Relaxed structures: Mg2CdZnS4

Films of Mg2CdZnS4 with (010) faces were cut to different thicknesses. Each has the bulk's composition, and bare surfaces. Indices refer to the conventional cell of the ordered crystal (Cm). On the hexagonal axes of the simpler crystal in which Zn and Cd aren't told apart, (010) is of the type {11-20}. The in-plane lattice was held at the bulk's, and all atoms relaxed.

Mg2CdZnS4 (Cm), relaxed in r2SCAN (VASP):
{"group": "Cm", "cell": {"a": 14.68, "b": 3.992, "c": 6.952, "beta": 117.99}, "sites": [["Cd", "2a", 0.2502, 0.5, 0.4188], ["Mg", "2a", 0.0068, 0.5, 0.8402], ["Mg", "2a", 0.4967, 0.5, 0.331], ["S", "2a", 0.0555, 0.5, 0.225], ["S", "2a", 0.0667, 0, 0.7291], ["S", "2a", 0.3068, 0.5, 0.1236], ["S", "2a", 0.318, 0, 0.6694], ["Zn", "2a", 0.2492, 0, 0.913]]}

The (010) surface of Mg2CdZnS4 (Cm), 4.0 Å film, relaxed in r2SCAN (VASP):
16
Lattice="12.963 -0.0036 0 -0.0312 6.9523 0 0 0 14.9892" pbc="T T F"
S 12.071 1.216 6.049
S 8.626 5.606 6.411
S 2.439 5.834 6.352
S 5.499 1.236 6.719
Mg 0.149 6.227 6.846
Cd 9.844 0.744 6.988
Zn 3.348 0.771 7.229
Mg 6.509 6.162 7.342
Mg 0.044 2.688 7.647
Zn 9.814 4.245 7.761
Cd 3.347 4.222 8.002
Mg 6.646 2.75 8.144
S 11.965 4.71 8.27
S 2.16 2.132 8.579
S 8.936 2.356 8.638
S 5.574 4.694 8.94

The (010) surface of Mg2CdZnS4 (Cm), 4.0 Å film, relaxed in PBEsol (VASP):
16
Lattice="12.9016 -0.0004 0 -0.0293 6.9232 0 0 0 14.9892" pbc="T T F"
S 12.004 1.209 6.043
S 8.601 5.588 6.404
S 2.432 5.805 6.35
S 5.466 1.231 6.661
Mg 0.146 6.204 6.891
Cd 9.801 0.742 7.003
Zn 3.334 0.771 7.226
Mg 6.479 6.142 7.345
Mg 0.043 2.681 7.644
Zn 9.77 4.233 7.764
Cd 3.336 4.204 7.986
Mg 6.612 2.742 8.098
S 11.902 4.692 8.328
S 2.165 2.126 8.585
S 8.897 2.343 8.639
S 5.539 4.67 8.947

The (010) surface of Mg2CdZnS4 (Cm), 6.0 Å film, relaxed in r2SCAN (VASP):
24
Lattice="12.963 -0.0036 0 -0.0312 6.9523 0 0 0 16.9785" pbc="T T F"
S 2.38 5.743 6.32
S 5.558 1.183 6.434
S 12.214 1.378 6.367
S 8.872 5.613 6.444
Cd 9.859 0.899 6.802
Mg 6.557 6.028 6.765
Mg 0.09 6.171 6.766
Zn 3.414 0.715 6.91
S 2.378 2.096 8.489
Mg 6.292 2.287 8.489
S 8.775 2.449 8.489
Mg 12.836 2.402 8.489
Cd 3.048 4.587 8.489
S 5.621 4.634 8.489
Zn 9.556 4.701 8.489
S 12.025 4.767 8.489
Zn 3.414 0.715 10.068
Cd 9.859 0.899 10.176
Mg 6.557 6.028 10.213
Mg 0.09 6.171 10.212
S 5.558 1.183 10.544
S 8.872 5.613 10.534
S 12.214 1.378 10.611
S 2.38 5.743 10.658

The (010) surface of Mg2CdZnS4 (Cm), 6.0 Å film, relaxed in PBEsol (VASP):
24
Lattice="12.9016 -0.0004 0 -0.0293 6.9232 0 0 0 16.9785" pbc="T T F"
S 2.386 5.71 6.324
S 5.527 1.197 6.416
S 12.146 1.391 6.352
S 8.846 5.578 6.444
Cd 9.824 0.872 6.837
Mg 6.531 6.016 6.777
Mg 0.095 6.157 6.78
Zn 3.402 0.71 6.928
S 2.365 2.093 8.489
Mg 6.25 2.269 8.489
S 8.74 2.435 8.489
Mg 12.756 2.391 8.489
Cd 3.025 4.574 8.489
S 5.58 4.615 8.489
Zn 9.51 4.684 8.489
S 11.951 4.752 8.489
Zn 3.402 0.71 10.051
Cd 9.824 0.872 10.141
Mg 6.531 6.016 10.202
Mg 0.095 6.157 10.198
S 8.846 5.578 10.535
S 5.527 1.197 10.563
S 12.146 1.391 10.627
S 2.386 5.71 10.654

The (010) surface of Mg2CdZnS4 (Cm), 8.0 Å film, relaxed in r2SCAN (VASP):
32
Lattice="12.963 -0.0036 0 -0.0312 6.9523 0 0 0 18.9677" pbc="T T F"
S 12.217 1.302 6.245
S 2.421 5.823 6.274
S 8.86 5.595 6.426
S 5.563 1.19 6.485
Mg 0.133 6.154 6.806
Cd 9.905 0.837 6.884
Mg 6.597 6.075 6.933
Zn 3.427 0.757 7.028
Mg 12.881 2.367 8.291
Cd 3.116 4.614 8.349
Zn 9.614 4.617 8.374
S 12.031 4.681 8.424
S 2.395 2.165 8.549
Mg 6.327 2.338 8.456
S 8.797 2.402 8.506
S 5.651 4.671 8.632
S 12.148 1.193 10.336
S 8.861 5.639 10.419
S 5.565 1.207 10.543
Mg 12.793 5.812 10.512
S 2.3 5.88 10.462
Zn 3.148 1.143 10.594
Cd 9.614 1.136 10.619
Mg 6.384 5.845 10.677
Zn 9.893 4.231 11.94
Mg 0.131 2.601 12.034
Cd 3.408 4.315 12.084
Mg 6.63 2.676 12.162
S 2.394 2.12 12.541
S 12.029 4.665 12.482
S 8.918 2.345 12.694
S 5.72 4.78 12.723

The (010) surface of Mg2CdZnS4 (Cm), 8.0 Å film, relaxed in PBEsol (VASP):
32
Lattice="12.9016 -0.0004 0 -0.0293 6.9232 0 0 0 18.9677" pbc="T T F"
S 12.151 1.31 6.232
S 2.421 5.78 6.288
S 5.533 1.199 6.449
S 8.837 5.57 6.44
Cd 9.876 0.82 6.93
Mg 0.141 6.146 6.852
Zn 3.42 0.742 7.034
Mg 6.576 6.069 6.962
Mg 12.816 2.363 8.284
Mg 6.282 2.326 8.436
Cd 3.093 4.593 8.366
Zn 9.567 4.6 8.387
S 11.96 4.665 8.448
S 2.39 2.152 8.547
S 8.755 2.392 8.509
S 5.611 4.654 8.645
S 12.077 1.192 10.323
S 8.826 5.613 10.42
S 5.524 1.203 10.52
Mg 12.718 5.787 10.531
S 2.29 5.854 10.458
Zn 3.131 1.138 10.581
Cd 9.559 1.132 10.602
Mg 6.35 5.825 10.684
Zn 9.856 4.203 11.934
Mg 0.14 2.608 12.006
Cd 3.41 4.282 12.038
Mg 6.606 2.684 12.115
S 2.401 2.108 12.528
S 11.969 4.66 12.518
S 8.886 2.318 12.68
S 5.686 4.772 12.735

The (010) surface of Mg2CdZnS4 (Cm), 9.9 Å film, relaxed in r2SCAN (VASP):
40
Lattice="12.963 -0.0036 0 -0.0312 6.9523 0 0 0 20.9569" pbc="T T F"
S 12.269 1.332 6.328
S 2.422 5.777 6.283
S 5.566 1.185 6.43
S 8.903 5.626 6.452
Mg 6.607 6.068 6.823
Mg 0.149 6.154 6.825
Cd 9.934 0.877 6.852
Zn 3.439 0.722 6.981
Mg 6.329 2.304 8.429
Mg 12.898 2.367 8.41
S 8.794 2.458 8.433
Cd 3.116 4.591 8.388
Zn 9.629 4.669 8.435
S 12.038 4.688 8.446
S 2.413 2.132 8.519
S 5.658 4.634 8.485
Zn 3.2 1.083 10.478
S 5.581 1.128 10.478
Cd 9.625 1.208 10.478
S 12.171 1.241 10.478
S 8.904 5.688 10.478
S 2.293 5.843 10.478
Mg 6.426 5.776 10.478
Mg 12.79 5.834 10.478
S 2.413 2.132 12.438
Mg 6.329 2.304 12.528
Mg 12.898 2.367 12.547
S 8.794 2.458 12.524
S 5.658 4.634 12.472
Zn 9.629 4.669 12.522
S 12.038 4.688 12.511
Cd 3.116 4.591 12.569
Zn 3.439 0.722 13.975
Cd 9.934 0.877 14.105
Mg 6.607 6.068 14.134
Mg 0.149 6.154 14.132
S 5.566 1.185 14.527
S 8.903 5.626 14.505
S 12.269 1.332 14.629
S 2.422 5.777 14.674

The (010) surface of Mg2CdZnS4 (Cm), 9.9 Å film, relaxed in PBEsol (VASP):
40
Lattice="12.9016 -0.0004 0 -0.0293 6.9232 0 0 0 20.9569" pbc="T T F"
S 12.207 1.343 6.319
S 2.432 5.743 6.3
S 5.536 1.202 6.411
S 8.88 5.6 6.464
Mg 6.585 6.063 6.844
Cd 9.907 0.857 6.906
Mg 0.162 6.144 6.856
Zn 3.434 0.715 7.006
Mg 6.29 2.289 8.43
S 8.758 2.446 8.445
Mg 12.83 2.358 8.413
Cd 3.094 4.572 8.404
Zn 9.578 4.652 8.447
S 11.966 4.669 8.449
S 2.407 2.125 8.53
S 5.618 4.615 8.486
Zn 3.182 1.077 10.478
S 5.543 1.12 10.478
Cd 9.57 1.201 10.478
S 12.099 1.237 10.478
Mg 6.393 5.746 10.478
S 8.869 5.665 10.478
S 2.284 5.816 10.478
Mg 12.718 5.805 10.478
S 2.407 2.125 12.427
Mg 6.29 2.289 12.527
S 8.758 2.446 12.512
Mg 12.83 2.358 12.544
S 5.618 4.615 12.471
Zn 9.578 4.652 12.51
S 11.966 4.669 12.508
Cd 3.094 4.572 12.553
Zn 3.434 0.715 13.951
Cd 9.907 0.857 14.051
Mg 0.162 6.144 14.101
Mg 6.585 6.063 14.113
S 5.536 1.202 14.546
S 8.88 5.6 14.493
S 12.207 1.343 14.638
S 2.432 5.743 14.657
